Tetragonal MnPdGe4 from first principles

The starting structure is that of LiIrSn4 (I4/mcm), with Li replaced by Mn, Sn replaced by Ge, and Ir replaced by Pd.

VASP relaxed the atoms and the lattice in PBE, with PBE PAW potentials (Mn_pv, Ge_d, Pd), a 520 eV cutoff, Gaussian smearing of 0.1 eV and 6×6×6 k-points along the computed cell's own vectors. The spins are collinear and spin–orbit coupling is left out, so no moment has an orbital part. An atom's moment is the part within a sphere round it, so the atoms' moments needn't add up to the cell's. In a test, such moments on V to Ni lay typically 0.2 to 0.4 μB from measured ordered moments. In a test, a search of spin orders like the one below ended with antiparallel spins for three in four known antiferromagnets, and with parallel ones for seven in eight ferromagnets.

Computing times, on virtual CPUs of a shared server
Method | k-points | Work | Runs | Total CPU time
PBE (VASP) | 6×6×6 | 1 cell of 12 atoms, relaxed | 8 | 3.7 h
A total includes any relaxation, mostly from another method's geometry, and further runs for band edges, spin states, other properties or references, whose cells and meshes can differ.

The PBE formation energy is against the pure elements, each relaxed by the same method, and has no fitted corrections. In a test on known compounds, such values lay typically 0.05 eV per atom from measured enthalpies, and over 0.18 in one case of ten. It doesn't show whether the crystal is stable against other compounds.

The crystal is tetragonal (I4/mcm). Its 12-atom cell in JSON:
{"lattice_angstrom": [[-2.991, 2.991, 5.592], [2.991, -2.991, 5.592], [2.991, 2.991, -5.592]], "species": ["Mn", "Mn", "Ge", "Ge", "Ge", "Ge", "Ge", "Ge", "Ge", "Ge", "Pd", "Pd"], "fractional": [[0.0, 0.0, 0.0], [0.5, 0.5, 0.0], [0.2246, 0.0293, 0.5], [0.0293, 0.5293, 0.8048], [0.7246, 0.2246, 0.1952], [0.2754, 0.7754, 0.8048], [0.9707, 0.4707, 0.1952], [0.7754, 0.9707, 0.5], [0.4707, 0.2754, 0.5], [0.5293, 0.7246, 0.5], [0.25, 0.25, 0.0], [0.75, 0.75, 0.0]]}

Spin moments in μB, in the same order of atoms:
PBE: 2.86 −2.86 0.00 0.00 0.00 0.00 0.00 0.00 0.00 0.00 0.00 0.00

Net spin moment of the 12-atom cell: PBE gives 0.00 μB
Formation energy: PBE gives −0.032 eV/atom
Volume: PBE gives 16.68 Å³ per atom

In PBE the state given has antiparallel spins that cancel, and no gap or one of under 0.1 eV. Its spins started with sizes of 4 μB on Mn. The crystal was first relaxed from a start with parallel spins, and two other patterns of signs were then tried at that geometry. The lower lay 78 meV per atom of Mn below the first state, so it was relaxed in its turn and is the one given. The first had parallel spins, with a net moment of 4.94 μB for this cell. An order that wasn't tried may lie lower. The relaxation kept the symmetry of the atoms and their starting spins. Any distortions of under 0.02 Å were then averaged out.